Crystal record: AgGaP2Se6 (C2)

AgGaP2Se6 was built from AgGaP2S6 (C2; itself a constructed crystal) by replacing S by Se.

The geometry is from r2SCAN+D3(BJ) (our DFT code, 500 eV cutoff) under symmetry constraints. Values from the hybrid HSE06+D3(BJ) (our DFT code) and rVV10 (our DFT code) follow a separate relaxation.

Computing times, on virtual CPUs of a shared AMD EPYC server
Method | k-points | One run
r2SCAN+D3(BJ) (our DFT code) | 5×5×4 | 2.1 min on 1 CPU
r2SCAN+D3(BJ) (VASP) | 5×5×4 | not given
rVV10 (our DFT code) | 5×5×4 | 92 s on 1 CPU
r2SCAN+D3(BJ) (our DFT code, second run) | 5×5×4 | 74 s on 1 CPU
HLE17 (VASP) | 5×5×4 | not given
DD-r2SCANH (our DFT code) | 3×3×2 | 56 s on 2 CPUs
HSE06+D3(BJ) (our DFT code) | 3×3×3 | 58 s on 2 CPUs
One run is the wall time to compute the 10-atom cell from scratch, at fixed geometry with those k-points, plus any analysis of its bands, orbitals and charges, which differs between methods. One run of DD-r2SCANH (our DFT code) leaves out the run for its permittivity. Semilocal runs correct the energies, forces and stresses of HSE06+D3(BJ) (our DFT code) for a coarse k-mesh, and a single run's time leaves them out.

The formation energy's elemental references include orthorhombic P. HSE06+D3(BJ) (our DFT code): In tests on layered crystals, this functional made a layer's own lattice about 1% too small, and put the layers about 3% too close. The HSE06+D3(BJ) k-mesh is coarse, which can put its gap about 0.05 eV off.

{"space_group": "C2 (No. 5)", "abc_angstrom": [6.359, 11.028, 7.046], "angles": [90, 106.77, 90], "sites": [["P", "4c", 0.053, 0.3313, 0.1658], ["Se", "4c", 0.2225, 0.5048, 0.2558], ["Se", "4c", 0.2702, 0.1731, 0.2522], ["Se", "4c", 0.2511, 0.3153, 0.7471], ["Ga", "2a", 0, 0.664, 0], ["Ag", "2a", 0, 0.9979, 0]]}

Ga has 6 Se at 2.61 to 2.62 Å; Ag has 6 Se at 2.84 to 2.86 Å.

Property | r2SCAN+D3(BJ) | HSE06+D3(BJ) | rVV10
Band gap (eV) | 0.79 | 1.32 | 0.12
Formation energy (eV/atom) | −0.274 | −0.279 | −0.166
Volume per atom (Å³) | 23.66 | 22.45 | 24.69
Bulk modulus (GPa) | n/a | 36 | 30
Harmonic-mean electron mass (m_e) | 0.233 | 0.225 | n/a
Harmonic-mean hole mass (m_e) | 0.65 | 0.55 | n/a

In r2SCAN+D3(BJ) the gap is indirect; the valence edge is mainly Se p; the conduction edge is mainly Se p and Ga s.

A sample of this composition has been made, with a cell that fits P-31c (quoted by Kniep et al., 1992).

At 0 K, r2SCAN+D3(BJ) finds no imaginary vibration at the zone centre.